Crystal record: Ga2Al3Sb4As (R3m)

This crystal was derived from Ga2Al3P4As (R3m; itself made from AlP by substitution) by replacing P by Sb.

The geometry is from PBE (VASP, 520 eV cutoff) under symmetry constraints. Single-point runs followed with SCAN (VASP). Values from the machine-learned potential PET-OMAD-S follow a separate relaxation.

Computing times, on virtual CPUs of a shared server
Method | k-points | One run
PBE (VASP) | 7×7×7 | 3.5 min on 2 CPUs
SCAN (VASP) | 7×7×7 | 16 min on 4 CPUs
PET-OMAD-S | n/a | under 1 s on 1 CPU
One run is the wall time to compute the 10-atom cell from scratch, at fixed geometry with those k-points, plus any analysis of its bands, orbitals and charges, which differs between methods.

The crystal is trigonal (R3m). Its primitive cell in POSCAR format:
Ga2Al3Sb4As
1.0
-4.336 0 0
2.168 -3.7551 0
2.168 1.2517 17.6778
Al Sb Ga As
3 4 2 1
Direct
0.1999 0.5999 0.7998
0.5938 0.7969 0.3907
0.8062 0.4031 0.2093
0.3016 0.6508 0.9523
0.4983 0.2491 0.7474
0.6956 0.8478 0.5433
0.1043 0.0522 0.1565
0.0031 0.0016 0.0047
0.397 0.1985 0.5955
0.9003 0.4501 0.3504

Ga has 4 Sb at 2.67 to 2.69 Å.

At 0 K, PET-OMAD-S finds no imaginary vibration in a supercell of 40 atoms.

Property | PBE | PET-OMAD-S | SCAN
Band gap (eV) | 0.03 | n/a | 0.19
Formation energy (eV/atom) | −0.203 | −0.162 | n/a
Volume per atom (Å³) | 28.78 | 27.59 | n/a
Bulk modulus (GPa) | n/a | 52 | n/a

The PBE gap is so narrow that the bands may be crossed or inverted.